W3NbAs2P2 (Pm)

W3NbAs2P2 was derived from W3MoP4 (Pm; itself made from WP by substitution) by replacing Mo by Nb, then making a 1 + 1 superlattice of P and As (010) planes (on the ordered crystal's own axes).

How was it computed?
We optimised the atoms and lattice with plane-wave r2SCAN in VASP, keeping the symmetry. For comparison we relaxed it with PBEsol (VASP) and the machine-learned potential PET-OMAD-S.

Computing times, on virtual CPUs of a shared Intel Xeon server
Method | k-points | One run
r2SCAN (VASP) | 10×6×6 | not given
r2SCAN (GPAW) | 10×6×6 | 3.3 min on 8 CPUs
PBEsol (VASP) | 10×6×6 | not given
SCAN (VASP) | 10×6×6 | not given
PET-OMAD-S | n/a | under 1 s on 1 CPU
One run is the wall time to compute the 8-atom cell from scratch, at fixed geometry with those k-points, plus any analysis of its bands, orbitals and charges, which differs between methods.

The formation energy's elemental references include orthorhombic P. The density of states is a broadened average over interpolated bands, and can be 20% or more from the value at the Fermi level itself.

What does the calculation predict?
Method | Formation energy (eV/atom) | Volume per atom (Å³) | Bulk modulus (GPa) | Density of states within 0.4 eV of E_F (states/eV per atom)
r2SCAN | −0.328 | 15.91 | n/a | 0.44
PBEsol | −0.361 | 15.53 | n/a | 0.48
PET-OMAD-S | −0.353 | 15.52 | 189 | n/a

It has no band gap in r2SCAN, and the states at the Fermi level are mainly W d and Nb d.

What is known of its stability?
At 0 K, PET-OMAD-S finds no imaginary vibration in a supercell of 16 atoms.

Where are the atoms?
The crystal is monoclinic (Pm). Its primitive cell in JSON:
{"lattice_angstrom": [[0.0, 0.0, -3.3846], [0.0183, -5.9408, 0.0], [-6.3299, 0.0058, 0.0]], "species": ["As", "As", "P", "P", "Nb", "W", "W", "W"], "fractional": [[0.5, 0.6922, 0.5668], [0.5, 0.1795, 0.9344], [0.0, 0.3029, 0.4223], [0.0, 0.8045, 0.0787], [0.0, 0.4901, 0.8188], [0.5, 0.0183, 0.3156], [0.5, 0.5179, 0.1847], [0.0, 0.9945, 0.6787]]}